Relaxed structures: IrN2

In IrN2, one N atom in 24 (site 1 of 2) was replaced by Be, B or Al. All runs used one cell of 36 atoms, in which the atoms and the lattice relaxed.

IrN2 (P21/c), relaxed in r2SCAN+D3(BJ)-ATM+SOC:
{"group": "P2_1/c", "cell": {"a": 4.833, "b": 4.892, "c": 4.872, "beta": 107.98}, "sites": [["Ir", "4e", 0.2671, 0.5002, 0.2797], ["N", "4e", 0.1749, 0.0868, 0.3415], ["N", "4e", 0.3149, 0.5979, 0.7001]]}

IrN2 (started in P21/c), relaxed in PBEsol0:
{"group": "P-1", "cell": {"a": 4.774, "b": 4.815, "c": 4.843, "alpha": 90.01, "beta": 90.01, "gamma": 108.09}, "sites": [["Ir", "2i", 0.2323, 0.7198, 0.4998], ["Ir", "2i", 0.2323, 0.2198, 0.0002], ["N", "2i", 0.1846, 0.2999, 0.4031], ["N", "2i", 0.1846, 0.7999, 0.097], ["N", "2i", 0.3246, 0.658, 0.9131], ["N", "2i", 0.3247, 0.1581, 0.5869]]}

Be substituting for N (site 1 of 2) in IrN2 (P21/c), 1 in 24, relaxed in r2SCAN:
36
Lattice="4.8406 4.8633 0.0009 1.5793 -4.914 -4.6804 -3.3571 4.9079 -4.6534" pbc="T T T"
N -0.245 1.87 -8.769
Ir -0.969 -0.008 -8.312
Ir 1.539 2.416 -8.038
N 3.523 2.874 -7.899
N 0.931 4.456 -7.744
N 3.636 0.393 -6.24
N -1.231 0.451 -6.229
N 1.086 1.981 -6.07
N 1.073 6.904 -6.07
Ir 3.11 2.427 -5.953
Ir -1.799 2.487 -5.872
Ir 0.738 -0.004 -5.714
Ir 0.727 4.896 -5.7
N 2.735 -0.512 -5.601
N -2.158 4.439 -5.567
N 2.728 4.406 -5.59
N 0.261 -2.012 -5.419
N 0.219 2.884 -5.426
N 2.831 1.998 -3.948
N 2.823 6.875 -3.811
N 0.289 0.488 -3.738
N 5.169 0.459 -3.747
N 0.32 5.367 -3.73
Ir 2.24 -0.02 -3.629
Ir 2.295 4.875 -3.624
Ir -0.059 2.453 -3.382
Ir 4.782 2.466 -3.363
Be 2.155 -2.29 -3.263
N 1.964 2.882 -3.296
N -0.587 4.475 -3.074
N 4.241 4.461 -3.065
N 2.096 0.413 -1.611
N -0.459 2.002 -1.395
Ir 1.568 2.423 -1.348
Ir 4.029 4.89 -1.011
N 3.528 2.863 -0.746

Be substituting for N (site 1 of 2) in IrN2 (P21/c), 1 in 24, relaxed in PBEsol:
36
Lattice="4.8298 4.8412 -0.0183 1.5886 -4.8861 -4.6581 -3.3278 4.8823 -4.617" pbc="T T T"
N -0.206 1.86 -8.723
Ir -0.939 0.001 -8.254
Ir 1.565 2.412 -8.001
N 3.54 2.872 -7.861
N 0.957 4.435 -7.71
N 3.649 0.398 -6.216
N -1.205 0.453 -6.182
N 1.112 1.97 -6.044
N 1.101 6.87 -6.041
Ir 3.129 2.418 -5.923
Ir -1.763 2.466 -5.812
Ir 0.756 -0.004 -5.689
Ir 0.748 4.873 -5.676
N 2.749 -0.509 -5.579
N 2.744 4.384 -5.566
N -2.128 4.413 -5.527
N 0.283 -1.997 -5.392
N 0.246 2.879 -5.414
N 2.837 1.989 -3.936
N 2.824 6.837 -3.789
N 0.301 0.486 -3.722
N 5.167 0.466 -3.745
N 0.333 5.344 -3.714
Ir 2.252 -0.019 -3.618
Ir 2.302 4.853 -3.608
Ir -0.057 2.443 -3.381
Ir 4.775 2.454 -3.363
Be 2.152 -2.272 -3.253
N 1.968 2.874 -3.287
N 4.244 4.438 -3.066
N -0.573 4.452 -3.062
N 2.096 0.411 -1.608
N -0.448 1.989 -1.39
Ir 1.57 2.414 -1.35
Ir 4.025 4.868 -1.026
N 3.522 2.854 -0.757

Be substituting for N (site 1 of 2) in IrN2 (P21/c), 1 in 24, relaxed in r2SCAN+D3(BJ)-ATM+SOC:
36
Lattice="4.8336 4.856 0.0048 1.5732 -4.9068 -4.6758 -3.3588 4.9033 -4.6565" pbc="T T T"
N -0.255 1.864 -8.77
Ir -0.978 -0.007 -8.309
Ir 1.525 2.418 -8.035
N 3.51 2.874 -7.892
N 0.918 4.455 -7.743
N 3.625 0.393 -6.235
N -1.237 0.451 -6.23
N 1.077 1.978 -6.065
N 1.061 6.894 -6.07
Ir 3.096 2.424 -5.95
Ir -1.806 2.483 -5.875
Ir 0.729 -0.003 -5.711
Ir 0.715 4.89 -5.699
N 2.726 -0.512 -5.596
N -2.164 4.432 -5.569
N 2.716 4.399 -5.586
N 0.252 -2.009 -5.412
N 0.208 2.879 -5.418
N 2.83 1.996 -3.944
N 2.818 6.869 -3.815
N 0.284 0.491 -3.736
N 5.159 0.461 -3.742
N 0.314 5.361 -3.729
Ir 2.232 -0.019 -3.626
Ir 2.289 4.869 -3.621
Ir -0.06 2.452 -3.377
Ir 4.779 2.466 -3.361
Be 2.17 -2.276 -3.25
N 1.959 2.881 -3.292
N -0.592 4.47 -3.073
N 4.231 4.456 -3.061
N 2.091 0.41 -1.609
N -0.463 1.997 -1.398
Ir 1.564 2.419 -1.345
Ir 4.02 4.882 -1.008
N 3.521 2.858 -0.743

Be substituting for N (site 1 of 2) in IrN2 (P21/c), 1 in 24, relaxed in HSE06:
36
Lattice="4.8175 4.8366 0.0006 1.5687 -4.8839 -4.6527 -3.3294 4.8695 -4.6153" pbc="T T T"
N -0.219 1.879 -8.714
Ir -0.956 -0.006 -8.251
Ir 1.553 2.4 -7.975
N 3.511 2.86 -7.847
N 0.943 4.419 -7.685
N -1.214 0.444 -6.183
N 3.62 0.39 -6.202
N 1.092 1.973 -6.029
N 1.083 6.862 -6.014
Ir 3.099 2.411 -5.913
Ir -1.774 2.475 -5.818
Ir 0.744 -0.006 -5.668
Ir 0.737 4.865 -5.654
N 2.724 -0.501 -5.564
N -2.135 4.421 -5.52
N 2.722 4.384 -5.548
N 0.266 -2.001 -5.386
N 0.234 2.867 -5.397
N 2.801 1.967 -3.928
N 2.812 6.834 -3.788
N 0.295 0.475 -3.711
N 5.143 0.452 -3.723
N 0.329 5.326 -3.7
Ir 2.242 -0.022 -3.601
Ir 2.289 4.845 -3.601
Ir -0.055 2.437 -3.356
Be 2.074 -2.38 -3.267
Ir 4.732 2.443 -3.334
N 1.951 2.858 -3.279
N 4.223 4.436 -3.04
N -0.573 4.45 -3.048
N 2.088 0.416 -1.597
N -0.446 1.996 -1.385
Ir 1.563 2.417 -1.348
Ir 4.016 4.864 -1.001
N 3.511 2.849 -0.737

B substituting for N (site 1 of 2) in IrN2 (P21/c), 1 in 24, relaxed in r2SCAN:
36
Lattice="4.8333 4.871 0.0154 1.547 -4.9057 -4.6567 -3.362 4.9115 -4.667" pbc="T T T"
N -0.387 1.972 -8.652
Ir -1.018 -0.012 -8.294
Ir 1.505 2.436 -8.014
N 3.481 2.898 -7.89
N 0.899 4.471 -7.731
N -1.249 0.438 -6.24
N 3.608 0.406 -6.224
N 1.071 1.985 -6.05
N 1.053 6.904 -6.072
Ir 3.072 2.435 -5.945
Ir -1.806 2.467 -5.922
Ir 0.712 0.002 -5.702
Ir 0.706 4.9 -5.692
N 2.704 -0.498 -5.586
N -2.168 4.432 -5.581
N 2.697 4.408 -5.578
N 0.216 -2.012 -5.408
N 0.191 2.883 -5.406
N 2.842 2.011 -3.928
N 2.829 6.892 -3.836
N 0.28 0.492 -3.732
N 5.153 0.467 -3.715
N 0.302 5.376 -3.732
Ir 2.229 -0.023 -3.626
Ir 2.284 4.883 -3.621
Ir -0.056 2.451 -3.366
Ir 4.787 2.473 -3.345
N 1.961 2.885 -3.268
B 2.083 -2.189 -3.225
N -0.599 4.479 -3.077
N 4.224 4.473 -3.047
N 2.086 0.414 -1.592
N -0.455 1.991 -1.401
Ir 1.556 2.438 -1.326
Ir 4.027 4.891 -1
N 3.508 2.86 -0.728

B substituting for N (site 1 of 2) in IrN2 (P21/c), 1 in 24, relaxed in PBEsol:
36
Lattice="4.8164 4.8486 0.0032 1.5505 -4.8804 -4.6357 -3.3382 4.8885 -4.6379" pbc="T T T"
N -0.368 1.95 -8.611
Ir -0.994 -0.009 -8.249
Ir 1.512 2.427 -7.978
N 3.484 2.888 -7.856
N 0.912 4.452 -7.698
N -1.232 0.44 -6.207
N 3.609 0.408 -6.2
N 1.078 1.974 -6.024
N 1.06 6.869 -6.049
Ir -1.783 2.45 -5.888
Ir 3.077 2.425 -5.916
Ir 0.72 0.002 -5.678
Ir 0.713 4.878 -5.669
N 2.707 -0.499 -5.564
N -2.145 4.405 -5.551
N 2.701 4.386 -5.556
N 0.232 -1.999 -5.38
N 0.2 2.873 -5.381
N 2.843 2.005 -3.912
N 2.825 6.857 -3.819
N 0.286 0.492 -3.716
N 5.143 0.473 -3.71
N 0.308 5.354 -3.716
Ir 2.233 -0.023 -3.616
Ir 2.285 4.863 -3.606
Ir -0.051 2.442 -3.354
Ir 4.774 2.465 -3.346
N 1.962 2.879 -3.256
B 2.102 -2.14 -3.208
N -0.59 4.455 -3.063
N 4.217 4.451 -3.044
N 2.082 0.411 -1.59
N -0.449 1.979 -1.393
Ir 1.554 2.424 -1.322
Ir 4.014 4.867 -1.009
N 3.497 2.848 -0.734

B substituting for N (site 1 of 2) in IrN2 (P21/c), 1 in 24, relaxed in r2SCAN+D3(BJ)-ATM+SOC:
36
Lattice="4.8305 4.8659 0.016 1.544 -4.899 -4.6522 -3.3591 4.9048 -4.6637" pbc="T T T"
N -0.388 1.97 -8.644
Ir -1.019 -0.01 -8.286
Ir 1.501 2.434 -8.007
N 3.478 2.896 -7.883
N 0.897 4.467 -7.724
N -1.249 0.437 -6.235
N 3.605 0.406 -6.218
N 1.051 6.894 -6.066
N 1.069 1.981 -6.045
Ir 3.07 2.432 -5.938
Ir -1.804 2.461 -5.918
Ir 0.711 0.001 -5.696
Ir 0.704 4.894 -5.688
N 2.702 -0.497 -5.58
N -2.165 4.425 -5.577
N 2.696 4.402 -5.572
N 0.214 -2.01 -5.403
N 0.189 2.88 -5.401
N 2.84 2.011 -3.923
N 2.828 6.885 -3.833
N 0.279 0.492 -3.729
N 5.148 0.469 -3.712
N 0.301 5.37 -3.729
Ir 2.229 -0.022 -3.623
Ir 2.284 4.878 -3.616
Ir -0.056 2.449 -3.364
Ir 4.782 2.471 -3.342
N 1.959 2.885 -3.264
B 2.081 -2.18 -3.221
N -0.599 4.473 -3.074
N 4.221 4.468 -3.043
N 2.086 0.413 -1.591
N -0.454 1.987 -1.4
Ir 1.555 2.434 -1.324
Ir 4.024 4.885 -1
N 3.505 2.857 -0.726

Al substituting for N (site 1 of 2) in IrN2 (P21/c), 1 in 24, relaxed in r2SCAN:
36
Lattice="4.85 4.9101 -0.0123 1.5756 -4.942 -4.6894 -3.3736 4.9766 -4.7135" pbc="T T T"
N -0.234 1.8 -8.908
Ir -0.977 -0.02 -8.392
Ir 1.539 2.435 -8.123
N 3.507 2.936 -7.927
Al -0.967 2.918 -7.845
N 0.911 4.558 -7.835
N -1.275 0.446 -6.261
N 3.635 0.43 -6.289
N 1.042 6.973 -6.158
N 1.08 2.009 -6.11
Ir 3.09 2.481 -6.001
Ir -1.877 2.462 -5.858
Ir 0.708 0.02 -5.774
Ir 0.697 4.959 -5.765
N 2.72 -0.467 -5.66
N -2.197 4.472 -5.639
N 2.702 4.45 -5.639
N 0.198 2.916 -5.45
N 0.241 -2.013 -5.447
N 2.861 2.113 -3.973
N 0.254 0.524 -3.784
N 5.187 0.48 -3.783
N 0.315 5.412 -3.783
N 2.829 6.96 -3.821
Ir 2.209 0.101 -3.718
Ir 2.286 4.94 -3.66
Ir -0.066 2.489 -3.405
Ir 4.803 2.509 -3.399
N 1.962 2.955 -3.318
N -0.6 4.517 -3.119
N 4.244 4.524 -3.103
N 2.087 0.411 -1.643
N -0.464 2.019 -1.418
Ir 1.559 2.451 -1.376
Ir 4.034 4.935 -1.038
N 3.521 2.874 -0.766

Al substituting for N (site 1 of 2) in IrN2 (P21/c), 1 in 24, relaxed in PBEsol:
36
Lattice="4.8427 4.8927 -0.0245 1.573 -4.9126 -4.6669 -3.3456 4.9481 -4.6845" pbc="T T T"
N -0.186 1.773 -8.876
Ir -0.955 -0.018 -8.34
Ir 1.551 2.437 -8.083
N 3.513 2.935 -7.892
Al -0.986 2.882 -7.839
N 0.931 4.54 -7.801
N 3.641 0.44 -6.265
N -1.255 0.446 -6.223
N 1.09 2.003 -6.083
N 1.065 6.94 -6.128
Ir 3.099 2.476 -5.97
Ir -1.844 2.448 -5.819
Ir 0.72 0.023 -5.744
Ir 0.712 4.936 -5.74
N 2.729 -0.459 -5.636
N -2.167 4.445 -5.611
N 2.713 4.433 -5.614
N 0.252 -1.996 -5.416
N 0.212 2.909 -5.426
N 2.857 2.112 -3.962
N 0.267 0.522 -3.764
N 5.176 0.49 -3.772
N 0.329 5.391 -3.765
N 2.835 6.929 -3.804
Ir 2.228 0.111 -3.703
Ir 2.295 4.925 -3.644
Ir -0.059 2.48 -3.395
Ir 4.781 2.496 -3.391
N 1.959 2.956 -3.307
N -0.582 4.493 -3.102
N 4.246 4.505 -3.097
N 2.089 0.412 -1.639
N -0.455 2.007 -1.411
Ir 1.562 2.444 -1.373
Ir 4.033 4.917 -1.047
N 3.517 2.871 -0.77

Al substituting for N (site 1 of 2) in IrN2 (P21/c), 1 in 24, relaxed in r2SCAN+D3(BJ)-ATM+SOC:
36
Lattice="4.8443 4.9019 -0.0119 1.574 -4.9344 -4.6836 -3.373 4.9713 -4.7111" pbc="T T T"
N -0.237 1.797 -8.901
Ir -0.981 -0.018 -8.382
Ir 1.535 2.434 -8.117
N 3.501 2.933 -7.92
Al -0.959 2.919 -7.833
N 0.903 4.555 -7.83
N -1.276 0.445 -6.257
N 3.631 0.43 -6.282
N 1.035 6.962 -6.154
N 1.077 2.005 -6.104
Ir 3.085 2.476 -5.994
Ir -1.878 2.457 -5.854
Ir 0.705 0.02 -5.769
Ir 0.691 4.952 -5.761
N 2.717 -0.467 -5.654
N 2.696 4.442 -5.634
N -2.198 4.466 -5.637
N 0.238 -2.009 -5.44
N 0.193 2.913 -5.445
N 2.859 2.108 -3.967
N 0.252 0.526 -3.781
N 5.181 0.482 -3.779
N 0.312 5.405 -3.78
N 2.825 6.951 -3.82
Ir 2.206 0.102 -3.715
Ir 2.283 4.934 -3.657
Ir -0.067 2.488 -3.402
Ir 4.8 2.508 -3.397
N 1.959 2.954 -3.314
N -0.602 4.512 -3.117
N 4.237 4.518 -3.1
N 2.084 0.408 -1.642
N -0.464 2.015 -1.418
Ir 1.556 2.447 -1.374
Ir 4.028 4.926 -1.038
N 3.515 2.87 -0.764

Al substituting for N (site 1 of 2) in IrN2 (P21/c), 1 in 24, relaxed in HSE06:
36
Lattice="4.7976 4.8649 -0.0138 1.5769 -4.9131 -4.6536 -3.3629 4.9577 -4.6837" pbc="T T T"
N -0.26 1.814 -8.84
Ir -0.987 -0.006 -8.332
Ir 1.536 2.41 -8.073
N 3.476 2.907 -7.875
N 0.883 4.531 -7.783
Al -0.84 2.937 -7.693
N -1.275 0.448 -6.226
N 3.598 0.415 -6.248
N 1.069 1.992 -6.068
N 1.005 6.929 -6.125
Ir 3.052 2.452 -5.968
Ir -1.891 2.453 -5.81
Ir 0.695 0.018 -5.737
Ir 0.673 4.928 -5.729
N 2.685 -0.469 -5.621
N 2.657 4.415 -5.604
N -2.205 4.462 -5.6
N 0.236 -1.997 -5.416
N 0.185 2.897 -5.414
N 2.842 2.07 -3.944
N 0.244 0.525 -3.764
N 5.151 0.465 -3.76
N 0.293 5.372 -3.765
N 2.791 6.912 -3.81
Ir 2.171 0.088 -3.691
Ir 2.25 4.898 -3.647
Ir -0.067 2.477 -3.379
Ir 4.778 2.503 -3.391
N 1.939 2.922 -3.297
N -0.616 4.496 -3.103
N 4.193 4.49 -3.088
N 2.056 0.401 -1.627
N -0.465 2.011 -1.414
Ir 1.531 2.432 -1.37
Ir 3.984 4.89 -1.033
N 3.479 2.84 -0.76
